Relaxed structures: LaRhSn5

In LaRhSn5, one Sn atom in 20 (11-fold site) was replaced by Ga, In or Sb. All runs used one cell of 28 atoms, in which the atoms and the lattice relaxed.

LaRhSn5 (P4/mmm), relaxed in PBEsol:
{"group": "P4/mmm", "cell": {"a": 4.673, "c": 7.698}, "sites": [["La", "1a", 0, 0, 0], ["Rh", "1b", 0, 0, 0.5], ["Sn", "1c", 0.5, 0.5, 0], ["Sn", "4i", 0, 0.5, 0.3055]]}

LaRhSn5 (P4/mmm), relaxed in r2SCAN+rVV10 (doubtful: the cell's symmetry or starting geometry may have kept it from a lower structure):
{"group": "P4/mmm", "cell": {"a": 4.688, "c": 7.773}, "sites": [["La", "1a", 0, 0, 0], ["Rh", "1b", 0, 0, 0.5], ["Sn", "1c", 0.5, 0.5, 0], ["Sn", "4i", 0, 0.5, 0.3075]]}

Ga substituting for Sn (11-fold site) in LaRhSn5 (P4/mmm), 1 in 20, relaxed in r2SCAN (doubtful: the cells may differ in a second way, such as a distortion that only some of them made, so their differences needn't come from the stated change):
28
Lattice="0 9.3224 0 -9.3521 0 0 4.676 4.6612 7.9647" pbc="T T T"
Sn -7.011 6.992 0.38
Sn -2.341 6.992 0.38
Sn -7.047 2.331 0.471
Sn -2.305 2.331 0.471
Sn -7.03 4.624 2.447
Sn -2.322 4.624 2.447
Sn -4.676 6.992 2.432
Sn 0 6.992 2.431
Sn -7.03 9.36 2.447
Sn -2.322 9.36 2.447
Sn -4.676 2.331 2.457
Ga 0 2.331 2.483
Rh 0 4.625 3.865
Rh -4.676 4.666 3.907
Rh -4.676 9.317 3.907
Rh 0 9.358 3.865
Sn -2.337 4.671 5.433
Sn 2.337 4.671 5.433
Sn -4.676 6.992 5.44
Sn 0 6.992 5.403
Sn -2.337 9.313 5.433
Sn 2.337 9.313 5.433
Sn 0 11.653 5.359
Sn -4.676 11.653 5.464
La -4.676 4.692 7.849
La 0 4.676 7.786
La -4.676 9.292 7.849
La 0 9.308 7.786

Ga substituting for Sn (11-fold site) in LaRhSn5 (P4/mmm), 1 in 20, relaxed in PBEsol:
28
Lattice="0 9.3102 0 -9.3374 0 0 4.6687 4.6551 7.6516" pbc="T T T"
La 0 0.041 0.02
La 0 4.615 0.02
Sn -7.016 2.328 0.177
Sn -2.321 2.328 0.177
Sn -4.669 2.328 2.348
Sn -7.011 4.634 2.334
Sn -2.326 4.634 2.334
Sn -4.669 6.983 2.317
Sn 0 6.983 2.314
Sn -7.011 9.332 2.334
Sn -2.326 9.332 2.334
Ga 0 2.328 2.357
Rh 0 4.612 3.765
Rh -4.669 4.653 3.815
Rh -4.669 9.312 3.815
Rh 0 9.353 3.765
Sn 0 11.638 5.23
Sn -2.33 4.703 5.31
Sn 2.33 4.703 5.31
Sn -4.669 6.983 5.314
Sn 0 6.983 5.287
Sn -2.33 9.262 5.31
Sn 2.33 9.262 5.31
Sn -4.669 11.638 5.337
La 0 4.655 7.619
La 0 9.31 7.619
Sn -2.338 11.638 7.625
Sn 2.338 11.638 7.625

Ga substituting for Sn (11-fold site) in LaRhSn5 (P4/mmm), 1 in 20, relaxed in r2SCAN+rVV10 (doubtful: the cells may differ in a second way, such as a distortion that only some of them made, so their differences needn't come from the stated change):
28
Lattice="0 9.2856 0 -9.3136 0 0 4.6568 4.6428 7.8894" pbc="T T T"
Sn -6.982 6.964 0.329
Sn -2.332 6.964 0.329
Sn -7.017 2.321 0.429
Sn -2.297 2.321 0.429
Sn -4.657 2.321 2.428
Ga 0 2.321 2.447
Sn -6.999 4.606 2.418
Sn -2.314 4.606 2.418
Sn -4.657 6.964 2.403
Sn 0 6.964 2.403
Sn -6.999 9.323 2.418
Sn -2.314 9.323 2.418
Rh 0 4.606 3.832
Rh 0 9.322 3.832
Rh -4.657 4.647 3.877
Rh -4.657 9.281 3.877
Sn 0 11.607 5.321
Sn -2.326 4.656 5.397
Sn 2.327 4.656 5.397
Sn -4.657 6.964 5.402
Sn 0 6.964 5.367
Sn -2.326 9.272 5.397
Sn 2.327 9.272 5.397
Sn -4.657 11.607 5.427
La 0 4.656 7.734
La 0 9.272 7.734
La -4.657 4.673 7.794
La -4.657 9.256 7.794

In substituting for Sn (11-fold site) in LaRhSn5 (P4/mmm), 1 in 20, relaxed in r2SCAN (doubtful: the cells may differ in a second way, such as a distortion that only some of them made, so their differences needn't come from the stated change):
28
Lattice="0 9.4106 0 -9.3538 0 0 4.6769 4.7053 7.9101" pbc="T T T"
La -4.677 4.731 0.059
La 0 4.742 0.05
La -4.677 9.385 0.059
La 0 9.374 0.05
Sn -7.031 2.353 0.226
Sn -2.322 2.353 0.226
Sn -4.677 2.353 2.456
In 0 2.353 2.46
Sn -7.038 4.788 2.471
Sn -2.316 4.788 2.471
Sn -4.677 7.058 2.464
Sn 0 7.058 2.479
Sn -7.038 9.328 2.471
Sn -2.316 9.328 2.471
Rh -4.677 4.673 3.946
Rh -4.677 9.442 3.946
Rh 0 4.713 4.004
Rh 0 9.403 4.004
Sn -4.677 11.763 5.424
Sn 0 11.763 5.401
Sn -2.344 4.842 5.476
Sn 2.344 4.842 5.476
Sn -4.677 7.058 5.496
Sn 0 7.058 5.521
Sn -2.344 9.274 5.476
Sn 2.344 9.274 5.476
Sn -2.327 11.763 7.431
Sn 2.327 11.763 7.431

In substituting for Sn (11-fold site) in LaRhSn5 (P4/mmm), 1 in 20, relaxed in PBEsol:
28
Lattice="0 9.3649 0 -9.3286 0 0 4.6643 4.6825 7.681" pbc="T T T"
La -4.664 0.004 0.003
Sn -7.016 2.341 0.05
Sn -2.312 2.341 0.05
La -4.664 4.678 0.003
Sn -4.664 2.341 2.345
In 0 2.341 2.342
Sn -7.012 4.691 2.347
Sn -2.316 4.691 2.347
Sn -4.664 7.024 2.338
Sn 0 7.024 2.349
Sn -7.012 9.357 2.347
Sn -2.316 9.357 2.347
Rh -4.664 4.685 3.831
Rh -4.664 9.363 3.831
Rh 0 4.71 3.865
Rh 0 9.338 3.865
Sn -2.334 4.699 5.335
Sn 2.334 4.699 5.335
Sn -4.664 7.024 5.337
Sn -2.334 9.348 5.335
Sn 2.334 9.348 5.335
Sn -4.664 11.706 5.324
Sn 0 11.706 5.305
Sn 0 7.024 5.354
Sn -2.323 11.706 7.632
Sn 2.323 11.706 7.632
La -4.664 9.375 7.674
La -4.664 14.037 7.674

In substituting for Sn (11-fold site) in LaRhSn5 (P4/mmm), 1 in 20, relaxed in r2SCAN+rVV10 (doubtful: the cells may differ in a second way, such as a distortion that only some of them made, so their differences needn't come from the stated change):
28
Lattice="0 9.3703 0 -9.3179 0 0 4.659 4.6852 7.844" pbc="T T T"
La 0 4.723 0.05
La 0 9.333 0.05
La -4.659 4.707 0.058
La -4.659 9.349 0.058
Sn -7.007 2.343 0.175
Sn -2.311 2.343 0.175
Sn -4.659 2.343 2.429
In 0 2.343 2.43
Sn -7.009 4.764 2.443
Sn -2.309 4.764 2.443
Sn -4.659 7.028 2.435
Sn 0 7.028 2.449
Sn -7.009 9.292 2.443
Sn -2.309 9.292 2.443
Rh -4.659 4.663 3.92
Rh -4.659 9.392 3.92
Rh 0 4.696 3.97
Rh 0 9.359 3.97
Sn -2.334 4.811 5.439
Sn 2.334 4.811 5.439
Sn -2.334 9.245 5.439
Sn 2.334 9.245 5.439
Sn -4.659 11.713 5.389
Sn 0 11.713 5.367
Sn -4.659 7.028 5.461
Sn 0 7.028 5.481
Sn -2.316 11.713 7.407
Sn 2.316 11.713 7.407

Sb substituting for Sn (11-fold site) in LaRhSn5 (P4/mmm), 1 in 20, relaxed in r2SCAN (doubtful: the cells may differ in a second way, such as a distortion that only some of them made, so their differences needn't come from the stated change):
28
Lattice="0 9.3958 0 -9.3859 0 0 4.6929 4.6979 7.9468" pbc="T T T"
La -4.693 0.022 0.018
La -4.693 4.676 0.018
Sn -7.026 7.047 0.461
Sn -2.36 7.047 0.461
Sn -4.693 2.349 2.46
Sb 0 2.349 2.514
Sn -7.037 4.537 2.475
Sn -2.349 4.537 2.475
Sn -4.693 7.047 2.494
Sn 0 7.047 2.474
Sn -7.037 9.556 2.475
Sn -2.349 9.556 2.475
Rh -4.693 4.731 3.977
Rh 0 4.767 3.975
Rh 0 9.327 3.975
Rh -4.693 9.362 3.977
Sn -4.693 7.047 5.436
Sn 0 7.047 5.449
Sn -2.345 4.506 5.48
Sn 2.345 4.506 5.48
Sn -2.345 9.587 5.48
Sn 2.345 9.587 5.48
Sn -4.693 11.745 5.488
Sn 0 11.745 5.524
Sn -2.346 7.047 7.427
Sn 2.346 7.047 7.427
La -4.693 4.701 7.94
La -4.693 9.393 7.94

Sb substituting for Sn (11-fold site) in LaRhSn5 (P4/mmm), 1 in 20, relaxed in PBEsol:
28
Lattice="0 9.326 0 -9.3506 0 0 4.6753 4.663 7.7428" pbc="T T T"
La -4.675 0.008 0.012
La 0 0.008 0
La -4.675 4.655 0.012
La 0 4.655 0
Sn -7.007 6.995 0.223
Sn -2.343 6.995 0.223
Sn -4.675 2.332 2.363
Sb 0 2.332 2.41
Sn -7.01 4.575 2.377
Sn -2.341 4.575 2.377
Sn -4.675 6.995 2.387
Sn 0 6.995 2.372
Sn -7.01 9.414 2.377
Sn -2.341 9.414 2.377
Rh -4.675 4.669 3.875
Rh 0 4.708 3.876
Rh -4.675 9.32 3.875
Rh 0 9.281 3.876
Sn -4.675 6.995 5.343
Sn -2.338 4.549 5.37
Sn 2.338 4.549 5.37
Sn 0 6.995 5.359
Sn -2.338 9.44 5.37
Sn 2.338 9.44 5.37
Sn -4.675 11.658 5.381
Sn 0 11.658 5.405
Sn -2.331 6.995 7.465
Sn 2.331 6.995 7.465

Sb substituting for Sn (11-fold site) in LaRhSn5 (P4/mmm), 1 in 20, relaxed in r2SCAN+rVV10 (doubtful: the cells may differ in a second way, such as a distortion that only some of them made, so their differences needn't come from the stated change):
28
Lattice="0 9.3501 0 -9.3549 0 0 4.6774 4.675 7.8843" pbc="T T T"
La -4.677 0.018 0.014
La -4.677 4.657 0.014
Sn -7.006 7.013 0.43
Sn -2.349 7.013 0.43
Sn -4.677 2.338 2.431
Sn -7.013 4.519 2.448
Sn -2.342 4.519 2.448
Sn -7.013 9.506 2.448
Sn -2.342 9.506 2.448
Sb 0 2.338 2.482
Sn -4.677 7.013 2.468
Sn 0 7.013 2.45
Rh -4.677 4.704 3.947
Rh 0 4.734 3.945
Rh -4.677 9.321 3.947
Rh 0 9.291 3.945
Sn -2.338 4.485 5.443
Sn 2.338 4.485 5.443
Sn -4.677 7.013 5.401
Sn 0 7.013 5.413
Sn -2.338 9.54 5.443
Sn 2.338 9.54 5.443
Sn -4.677 11.688 5.453
Sn 0 11.688 5.487
Sn -2.336 7.013 7.397
Sn 2.336 7.013 7.397
La -4.677 4.681 7.88
La -4.677 9.344 7.88
